Relaxed structures: Mg2MoO5

In Mg2MoO5 at 15 GPa, every O atom was replaced by S or Se. Each began in the structure of Mg2MoO5, and the atoms and the lattice relaxed at 15 GPa within its symmetry.

Mg2MoO5 (Cmcm), at 15 GPa, relaxed in PBEsol (VASP):
{"group": "Cmcm", "cell": {"a": 3.781, "b": 9.471, "c": 9.581}, "sites": [["Mg", "8f", 0, 0.1455, 0.56], ["Mo", "4c", 0, 0.1896, 0.25], ["O", "4c", 0, 0.2667, 0.75], ["O", "8f", 0, 0.047, 0.125], ["O", "8f", 0, 0.3115, 0.0867]]}

Mg2MoS5 (Cmcm), at 15 GPa, relaxed in PBEsol (VASP):
{"group": "Cmcm", "cell": {"a": 4.855, "b": 10.19, "c": 10.157}, "sites": [["Mg", "8f", 0, 0.1983, 0.5697], ["Mo", "4c", 0, 0.207, 0.25], ["S", "4c", 0, 0.3424, 0.75], ["S", "8f", 0, 0.0248, 0.1165], ["S", "8f", 0, 0.3704, 0.0909]]}

Mg2MoSe5 (Cmcm), at 15 GPa, relaxed in PBEsol (VASP):
{"group": "Cmcm", "cell": {"a": 5.051, "b": 10.58, "c": 10.677}, "sites": [["Mg", "8f", 0, 0.2004, 0.5687], ["Mo", "4c", 0, 0.2215, 0.25], ["Se", "4c", 0, 0.3455, 0.75], ["Se", "8f", 0, 0.0293, 0.1205], ["Se", "8f", 0, 0.3813, 0.089]]}
